Tetragonal Hf5Mn4Ru from first principles

This crystal was derived from Nb5Mn4Ru (P4/mmm) by replacing Nb by Hf. Under PBEsol, the cell relaxed in another spin state than its last run found. The relaxed state has a net moment of 0.4 μB per cell, against 1.2, and lies 0.011 eV per cell lower. The last PBEsol run on this cell left a force of 0.17 eV/Å, so it isn't at rest in the electronic state that this run found.

Method
We optimised the atoms and lattice with plane-wave PBEsol in VASP, keeping the symmetry. For comparison we relaxed it with the machine-learned potential SevenNet-0.

Computing times, on virtual CPUs of a shared Intel Xeon server
Method | k-points | One run
PBEsol (VASP) | 11×11×2 | not given
SevenNet-0 | n/a | under 1 s on 1 CPU
PBEsol+DMFT (w2dynamics) | 12×12×2 | 11 min on 16 CPUs
One run is the wall time to compute the 10-atom cell from scratch, at fixed geometry with those k-points, plus any analysis of its bands, orbitals and charges, which differs between methods. DMFT's k-points and times are for primitive cells, which can have fewer atoms, and one run covers its bands and all the iterations of its loop.

The formation energy's elemental references include antiferromagnetic fcc Mn. The density of states is a broadened average over interpolated bands, and can be 20% or more from the value at the Fermi level itself. The spins were started parallel, and another order may lie lower.

Structure
Tetragonal, P4/mmm (No. 123), with a = 3.135 Å, c = 15.700 Å
Mn 2h (1/2, 1/2, 0.0979), 2h (1/2, 1/2, 0.2979)
Hf 1a (0, 0, 0), 2g (0, 0, 0.1985), 2g (0, 0, 0.3960)
Ru 1d (1/2, 1/2, 1/2)

Properties
Property | PBEsol | SevenNet-0
Formation energy (eV/atom) | −0.284 | −0.318
Spin moment per atom (μB) | 0.12 | n/a
Volume per atom (Å³) | 15.43 | 15.93
Bulk modulus (GPa) | n/a | 171
Density of states at E_F (states/eV per atom) | 1.16 | n/a

It has no band gap in PBEsol, and the states at the Fermi level are mainly Mn d. In Quantum ESPRESSO, PBEsol converged to another spin state. With 15×15×3 k-points in place of 11×11×2, PBEsol converged to another spin state. r2SCAN in the program VASP has no result, as it failed a test of convergence. mBEEF in the program VASP has no result, as it failed a test of convergence. Dynamical mean-field theory (PBEsol+DMFT in w2dynamics; U = 6 eV and J = 0.76 eV on Mn d; U = 4.7 eV and J = 0.62 eV on Ru d) describes the paramagnet at 600 K. Such results depend on U and J. The paramagnet is a Fermi liquid. It has a mass enhancement of 1.5 and unscreened d moments of up to 0.7 μB.

Stability
At 0 K, SevenNet-0 finds no imaginary vibration in a supercell of 40 atoms.